Computed properties of LiAlSiGeO6 (C2)

This crystal was derived from LiAlGe2O6 (C2/c; itself made from LiAlSi2O6 by substitution) by replacing 50% of the Ge by Si in an ordered pattern.

Method
VASP relaxed the cell in PBE, with PBE PAW potentials (Li_sv, O, Al, Si, Ge_d), a 520 eV cutoff, Gaussian smearing of 0.02 eV. That geometry also served for the hybrid HSE06@PBE (GPAW). A copy was also relaxed with the machine-learned potential SevenNet-0.

Computing times, on virtual CPUs of a shared server
Method | k-points | One run
PBE (VASP) | 3×3×4 | not given
MS2 (GPAW) | 3×3×4 | 9.2 min on 4 CPUs
HSE06@PBE (GPAW) | 2×2×2 | 2.1 min on 4 CPUs
SevenNet-0 | n/a | under 1 s on 1 CPU
One run is the wall time to compute the 20-atom cell from scratch, at fixed geometry with those k-points, plus any analysis of its bands, orbitals and charges, which differs between methods.

Structure
data_LiAlSiGeO6
_symmetry_space_group_name_H-M 'C2'
_symmetry_Int_Tables_number 5
_cell_length_a 9.864
_cell_length_b 8.504
_cell_length_c 5.382
_cell_angle_alpha 90
_cell_angle_beta 110.76
_cell_angle_gamma 90
loop_
_atom_site_label
_atom_site_fract_x
_atom_site_fract_y
_atom_site_fract_z
Li1 0 0.2693 0
Li2 0 0.7211 0.5
O1 0.3894 0.5826 0.1074
O2 0.0967 0.9142 0.3842
O3 0.3564 0.2709 0.0132
O4 0.1306 0.2229 0.4448
O5 0.1444 0.4767 0.1698
O6 0.3586 0.0374 0.3143
Al1 0 0.9055 0
Al2 0 0.0891 0.5
Si1 0.2903 0.0967 0
Ge1 0.21 0.4061 0.502

Properties
Method | Band gap (eV) | Formation energy (eV/atom) | Volume per atom (Å³) | Bulk modulus (GPa)
PBE | 4.04 | −2.433 | 10.55 | n/a
HSE06@PBE | 5.93 | n/a | n/a | n/a
SevenNet-0 | n/a | −2.465 | 10.54 | 118

In PBE the gap is indirect; the valence edge is mainly O p.

Stability
At 0 K, SevenNet-0 finds no imaginary vibration in a supercell of 40 atoms. Its PBE energy of mixing from LiAlGe2O6 and LiAlSi2O6 in the C2/c structure is +5 meV/atom.